Relaxed structures: FeNbF6

In FeNbF6, every Nb atom was replaced by V, Ta or W. Each began in the structure of FeNbF6, and the atoms and the lattice relaxed within its symmetry.

FeVF6 (Fm-3m), spin-polarized, not the ground state, relaxed in r2SCAN:
{"group": "Fm-3m", "cell": {"a": 7.713}, "sites": [["F", "24e", 0, 0, 0.2511], ["Fe", "4a", 0, 0, 0], ["V", "4b", 0, 0, 0.5]]}

FeVF6 (Fm-3m), spin-polarized, not the ground state, relaxed in PBEsol:
{"group": "Fm-3m", "cell": {"a": 7.696}, "sites": [["F", "24e", 0, 0, 0.2563], ["Fe", "4a", 0, 0, 0], ["V", "4b", 0, 0, 0.5]]}

FeTaF6 (Fm-3m), spin-polarized, relaxed in r2SCAN:
{"group": "Fm-3m", "cell": {"a": 8.03}, "sites": [["F", "24e", 0, 0, 0.2557], ["Fe", "4a", 0, 0, 0], ["Ta", "4b", 0, 0, 0.5]]}

FeTaF6 (Fm-3m), spin-polarized, relaxed in PBEsol:
{"group": "Fm-3m", "cell": {"a": 8.029}, "sites": [["F", "24e", 0, 0, 0.2569], ["Fe", "4a", 0, 0, 0], ["Ta", "4b", 0, 0, 0.5]]}

FeWF6 (Fm-3m), spin-polarized, unstable to distortion according to a learned potential, relaxed in PBEsol:
{"group": "Fm-3m", "cell": {"a": 7.956}, "sites": [["F", "24e", 0, 0, 0.2536], ["Fe", "4a", 0, 0, 0], ["W", "4b", 0, 0, 0.5]]}

FeVF6 (Fm-3m), held on the lattice of FeNbF6, spin-polarized, relaxed in r2SCAN:
{"group": "Fm-3m", "cell": {"a": 7.995}, "sites": [["F", "24e", 0, 0, 0.2511], ["Fe", "4a", 0, 0, 0], ["V", "4b", 0, 0, 0.5]]}

FeVF6 (Fm-3m), held on the lattice of FeNbF6, spin-polarized, relaxed in PBEsol:
{"group": "Fm-3m", "cell": {"a": 7.988}, "sites": [["F", "24e", 0, 0, 0.2602], ["Fe", "4a", 0, 0, 0], ["V", "4b", 0, 0, 0.5]]}
